Relaxed structures from a DFT study of H on O's site in ZnO (P63mc)

They can include metastable forms, forms that only their symmetry keeps from distorting, and reference structures, such as a clean host or a free molecule. Many lattices were held, and may come from another functional.

A supercell with the defect (1 H, 35 O and 36 Zn atoms, charge +1), relaxed in r2SCAN:
72
Lattice="9.7223 0 0 4.8612 8.4198 0 0 0 10.4402" pbc="T T T"
Zn 3.26 1.883 0.001
Zn 6.468 1.883 0.001
Zn 8.088 4.689 0
Zn 11.363 4.689 0
Zn 6.484 7.467 0.001
Zn 12.967 7.467 0.001
O 3.209 1.868 1.987
O 6.509 1.868 1.987
O 4.859 4.675 1.971
O 8.114 4.652 1.987
O 11.325 4.652 1.986
O 6.465 7.508 1.986
O 9.72 7.482 1.977
O 12.975 7.509 1.987
H 9.719 1.867 2.129
Zn 1.631 0.924 2.638
Zn 4.859 0.932 2.606
Zn 8.088 0.926 2.636
Zn 3.247 3.745 2.622
Zn 6.468 3.744 2.621
Zn 9.719 3.763 2.64
Zn 4.858 6.534 2.621
Zn 8.099 6.548 2.606
Zn 11.339 6.548 2.606
O 1.604 0.949 4.588
O 4.864 0.939 4.581
O 8.125 0.949 4.588
O 3.243 3.744 4.592
O 6.485 3.744 4.592
O 9.725 3.722 4.589
O 4.864 6.551 4.592
O 8.104 6.55 4.581
O 11.347 6.55 4.581
Zn 3.25 1.875 5.221
Zn 6.481 1.875 5.22
Zn 4.865 4.68 5.226
Zn 8.101 4.684 5.221
Zn 11.351 4.684 5.222
Zn 6.487 7.481 5.221
Zn 9.726 7.487 5.218
Zn 12.966 7.481 5.22
Zn 9.726 1.873 5.287
O 3.239 1.869 7.2
O 6.477 1.869 7.2
O 4.858 4.676 7.203
O 8.099 4.677 7.2
O 11.34 4.677 7.2
O 6.48 7.481 7.2
O 9.72 7.483 7.198
O 12.96 7.481 7.199
O 9.719 1.869 7.266
Zn 1.644 0.917 7.824
Zn 4.857 0.93 7.828
Zn 8.071 0.917 7.824
Zn 3.239 3.741 7.825
Zn 6.476 3.741 7.825
Zn 9.718 3.771 7.825
Zn 4.858 6.544 7.825
Zn 8.101 6.547 7.828
Zn 11.337 6.548 7.827
O 1.63 0.932 9.838
O 4.863 0.938 9.814
O 8.096 0.933 9.837
O 3.241 3.742 9.81
O 6.486 3.743 9.809
O 9.725 3.752 9.838
O 4.863 6.553 9.809
O 8.104 6.55 9.814
O 11.345 6.55 9.813
Zn 9.725 1.873 10.193
Zn 4.864 4.68 10.427
Zn 9.726 7.487 10.435

A supercell with the defect (1 H, 95 O and 96 Zn atoms, charge +1), relaxed in r2SCAN:
192
Lattice="12.9631 0 0 6.4815 11.2264 0 0 0 15.6603" pbc="T T T"
Zn 8.105 10.269 -0.002
O 3.199 1.872 1.983
O 6.482 1.87 1.98
O 9.764 1.871 1.983
O 11.362 4.642 1.983
O 14.564 4.642 1.983
O 4.857 4.675 1.975
O 8.105 4.675 1.975
O 6.481 7.488 1.975
O 9.722 7.484 1.979
O 12.963 7.476 1.978
O 16.203 7.484 1.979
O 8.081 10.326 1.983
O 11.336 10.295 1.978
O 14.59 10.295 1.978
O 17.845 10.327 1.983
H 12.96 1.869 2.152
Zn 1.624 0.933 2.634
Zn 4.856 0.938 2.606
Zn 8.107 0.938 2.606
Zn 11.344 0.936 2.632
Zn 3.25 3.748 2.623
Zn 6.481 3.744 2.61
Zn 9.712 3.748 2.622
Zn 12.963 3.748 2.634
Zn 4.863 6.547 2.61
Zn 8.1 6.547 2.61
Zn 11.342 6.544 2.607
Zn 14.583 6.543 2.606
Zn 6.481 9.343 2.623
Zn 9.718 9.358 2.607
Zn 12.963 9.355 2.603
Zn 16.209 9.358 2.606
O 1.602 0.947 4.583
O 4.854 0.939 4.583
O 8.111 0.939 4.583
O 11.363 0.947 4.582
O 3.237 3.74 4.595
O 6.482 3.742 4.587
O 9.727 3.74 4.594
O 12.964 3.72 4.583
O 4.862 6.549 4.586
O 8.102 6.549 4.586
O 11.345 6.541 4.584
O 14.583 6.541 4.583
O 6.482 9.36 4.594
O 9.716 9.361 4.583
O 12.964 9.356 4.582
O 16.211 9.361 4.583
Zn 3.242 1.872 5.233
Zn 6.483 1.869 5.215
Zn 9.724 1.872 5.232
Zn 4.864 4.679 5.222
Zn 8.101 4.679 5.222
Zn 11.343 4.678 5.232
Zn 14.585 4.679 5.232
Zn 6.482 7.483 5.222
Zn 9.724 7.486 5.215
Zn 12.964 7.486 5.215
Zn 16.203 7.486 5.215
Zn 8.103 10.291 5.232
Zn 11.344 10.291 5.215
Zn 14.584 10.291 5.215
Zn 17.825 10.292 5.231
Zn 12.964 1.872 5.282
O 3.233 1.867 7.206
O 6.481 1.87 7.194
O 9.729 1.867 7.206
O 12.963 1.871 7.239
O 4.859 4.676 7.2
O 8.103 4.676 7.199
O 11.349 4.673 7.206
O 14.577 4.673 7.206
O 6.481 7.486 7.199
O 9.722 7.485 7.194
O 12.962 7.483 7.194
O 16.202 7.484 7.194
O 8.101 10.298 7.206
O 11.342 10.291 7.194
O 14.583 10.291 7.193
O 17.824 10.298 7.205
Zn 4.863 0.933 7.827
Zn 8.099 0.933 7.827
Zn 3.241 3.742 7.832
Zn 6.481 3.74 7.827
Zn 9.721 3.742 7.832
Zn 4.859 6.549 7.827
Zn 8.102 6.549 7.826
Zn 11.342 6.551 7.827
Zn 14.582 6.551 7.827
Zn 6.481 9.354 7.831
Zn 9.724 9.354 7.827
Zn 12.962 9.355 7.825
Zn 16.201 9.354 7.827
Zn 1.624 0.933 7.863
Zn 11.338 0.933 7.862
Zn 12.962 3.746 7.862
O 1.617 0.938 9.844
O 4.862 0.935 9.808
O 8.102 0.935 9.808
O 11.347 0.938 9.843
O 3.242 3.743 9.813
O 6.482 3.741 9.807
O 9.722 3.743 9.813
O 12.964 3.738 9.843
O 4.861 6.55 9.807
O 8.103 6.549 9.807
O 11.344 6.55 9.808
O 14.583 6.55 9.809
O 6.482 9.355 9.812
O 9.724 9.356 9.808
O 12.964 9.356 9.807
O 16.204 9.356 9.808
Zn 3.251 1.875 10.439
Zn 6.482 1.871 10.435
Zn 9.714 1.875 10.439
Zn 4.865 4.68 10.434
Zn 8.1 4.68 10.434
Zn 11.336 4.684 10.439
Zn 14.591 4.684 10.439
Zn 6.482 7.481 10.434
Zn 9.723 7.484 10.434
Zn 12.964 7.486 10.436
Zn 16.205 7.485 10.434
Zn 8.104 10.281 10.439
Zn 11.345 10.29 10.435
Zn 14.583 10.29 10.435
Zn 17.823 10.281 10.439
Zn 12.964 1.872 10.48
O 3.249 1.874 12.427
O 6.481 1.872 12.418
O 9.713 1.874 12.427
O 4.862 4.678 12.418
O 8.099 4.678 12.418
O 11.335 4.683 12.427
O 14.59 4.683 12.427
O 6.481 7.481 12.418
O 9.72 7.483 12.418
O 12.962 7.483 12.42
O 16.204 7.483 12.418
O 8.103 10.281 12.427
O 11.342 10.29 12.42
O 14.583 10.29 12.42
O 17.822 10.281 12.426
O 12.962 1.871 12.488
Zn 1.652 0.916 13.024
Zn 4.869 0.932 13.047
Zn 8.092 0.932 13.046
Zn 11.309 0.916 13.024
Zn 3.248 3.746 13.045
Zn 6.48 3.742 13.043
Zn 9.713 3.747 13.045
Zn 12.962 3.779 13.025
Zn 4.861 6.548 13.043
Zn 8.1 6.548 13.043
Zn 11.339 6.558 13.046
Zn 14.584 6.558 13.046
Zn 6.481 9.344 13.046
Zn 9.728 9.348 13.047
Zn 16.196 9.348 13.046
Zn 12.962 9.355 13.043
O 1.632 0.929 15.047
O 4.862 0.935 15.033
O 8.102 0.935 15.033
O 11.331 0.929 15.046
O 3.241 3.743 15.031
O 6.482 3.741 15.028
O 9.723 3.743 15.031
O 12.963 3.756 15.048
O 4.86 6.55 15.027
O 8.104 6.55 15.027
O 11.344 6.55 15.033
O 14.583 6.55 15.033
O 6.482 9.356 15.032
O 9.724 9.356 15.033
O 12.964 9.356 15.028
O 16.204 9.356 15.033
Zn 12.963 1.871 15.351
Zn 3.261 1.881 15.658
Zn 6.482 1.873 15.656
Zn 9.703 1.881 15.658
Zn 4.868 4.681 15.653
Zn 8.097 4.681 15.653
Zn 11.325 4.691 15.658
Zn 14.602 4.691 15.658
Zn 6.482 7.478 15.653
Zn 9.721 7.484 15.656
Zn 12.964 7.489 15.657
Zn 16.206 7.484 15.656
Zn 11.347 10.289 15.657
Zn 14.581 10.289 15.657
Zn 17.823 10.269 15.658

A supercell with the defect (1 H, 35 O and 36 Zn atoms, charge +1), relaxed in HSE06 with r2SCAN's correction to the forces for the k-mesh:
72
Lattice="9.7644 0 0 4.8822 8.4562 0 0 0 10.4873" pbc="T T T"
O 3.227 1.877 1.995
O 6.534 1.878 1.994
O 4.88 4.696 1.984
O 8.148 4.675 1.995
O 11.376 4.674 1.995
O 6.495 7.537 1.994
O 9.762 7.515 1.988
O 13.03 7.538 1.994
H 9.763 1.877 2.12
Zn 4.88 0.936 2.619
Zn 3.261 3.761 2.632
Zn 6.498 3.761 2.632
Zn 4.879 6.564 2.632
Zn 8.135 6.576 2.618
Zn 11.388 6.576 2.619
Zn 1.664 0.914 2.659
Zn 8.098 0.916 2.657
Zn 9.761 3.802 2.659
O 1.615 0.95 4.614
O 4.885 0.942 4.603
O 8.155 0.95 4.612
O 9.767 3.742 4.613
O 3.257 3.76 4.613
O 6.512 3.76 4.613
O 4.885 6.579 4.613
O 8.139 6.578 4.603
O 11.395 6.578 4.603
Zn 3.266 1.886 5.248
Zn 6.505 1.885 5.247
Zn 4.885 4.7 5.25
Zn 8.132 4.705 5.247
Zn 11.403 4.705 5.247
Zn 6.513 7.509 5.248
Zn 9.768 7.519 5.243
Zn 13.022 7.51 5.247
Zn 9.767 1.881 5.298
O 3.255 1.878 7.235
O 6.505 1.878 7.234
O 4.88 4.697 7.236
O 8.134 4.698 7.234
O 11.391 4.699 7.235
O 6.509 7.513 7.235
O 9.762 7.515 7.233
O 13.016 7.513 7.234
O 9.763 1.878 7.289
Zn 1.65 0.923 7.852
Zn 4.88 0.934 7.865
Zn 8.109 0.923 7.852
Zn 3.255 3.758 7.862
Zn 6.504 3.758 7.862
Zn 9.762 3.786 7.852
Zn 4.879 6.572 7.862
Zn 8.137 6.576 7.865
Zn 11.386 6.577 7.865
O 1.634 0.938 9.875
O 4.884 0.941 9.861
O 8.134 0.938 9.875
O 3.254 3.758 9.857
O 6.513 3.758 9.856
O 9.766 3.766 9.875
O 4.883 6.58 9.856
O 8.138 6.578 9.861
O 11.394 6.578 9.861
Zn 9.768 1.882 10.232
Zn 3.271 1.89 10.486
Zn 6.498 1.89 10.485
Zn 4.884 4.7 10.476
Zn 8.124 4.707 10.485
Zn 11.409 4.707 10.485
Zn 6.511 7.502 10.485
Zn 9.767 7.518 10.483
Zn 13.022 7.502 10.485

A supercell with the defect (1 H, 35 O and 36 Zn atoms, charge +1), relaxed in PBEsol with r2SCAN's correction to the forces for the k-mesh:
72
Lattice="9.708 0 0 4.854 8.4074 0 0 0 10.449" pbc="T T T"
O 3.211 1.869 1.978
O 6.494 1.868 1.977
H 9.701 1.86 2.011
O 8.095 4.649 1.978
O 11.316 4.648 1.978
O 4.851 4.668 1.971
O 6.456 7.488 1.977
O 9.706 7.471 1.976
O 12.956 7.49 1.978
Zn 1.654 0.908 2.631
Zn 4.853 0.931 2.609
Zn 8.058 0.914 2.626
Zn 3.243 3.739 2.626
Zn 6.458 3.739 2.625
Zn 9.704 3.787 2.635
Zn 4.851 6.524 2.625
Zn 8.086 6.537 2.61
Zn 11.324 6.538 2.609
O 1.602 0.947 4.574
O 4.857 0.939 4.583
O 8.113 0.948 4.572
O 3.236 3.737 4.595
O 6.478 3.737 4.595
O 9.711 3.718 4.577
O 4.857 6.544 4.594
O 8.091 6.54 4.584
O 11.332 6.54 4.583
Zn 3.242 1.871 5.231
Zn 6.475 1.871 5.229
Zn 4.858 4.674 5.228
Zn 8.092 4.676 5.233
Zn 11.332 4.676 5.233
Zn 6.477 7.474 5.231
Zn 9.712 7.476 5.221
Zn 12.948 7.475 5.229
Zn 9.712 1.871 5.275
O 3.227 1.862 7.207
O 6.474 1.861 7.206
O 9.705 1.866 7.243
O 4.851 4.668 7.203
O 8.094 4.665 7.208
O 11.316 4.667 7.208
O 6.47 7.478 7.207
O 9.705 7.471 7.198
O 12.94 7.478 7.205
Zn 4.85 0.928 7.83
Zn 3.233 3.734 7.828
Zn 6.466 3.733 7.828
Zn 4.85 6.535 7.827
Zn 8.089 6.537 7.831
Zn 11.32 6.539 7.831
Zn 1.623 0.926 7.854
Zn 8.077 0.926 7.853
Zn 9.704 3.743 7.855
O 4.857 0.936 9.815
O 3.239 3.738 9.81
O 6.475 3.739 9.81
O 4.857 6.541 9.81
O 8.094 6.541 9.816
O 11.328 6.542 9.815
O 1.613 0.941 9.857
O 8.1 0.941 9.856
O 9.712 3.729 9.859
Zn 3.254 1.881 10.441
Zn 6.461 1.881 10.44
Zn 9.712 1.87 10.383
Zn 4.858 4.674 10.436
Zn 8.078 4.681 10.44
Zn 11.346 4.681 10.44
Zn 6.475 7.458 10.44
Zn 9.712 7.476 10.444
Zn 12.949 7.459 10.44
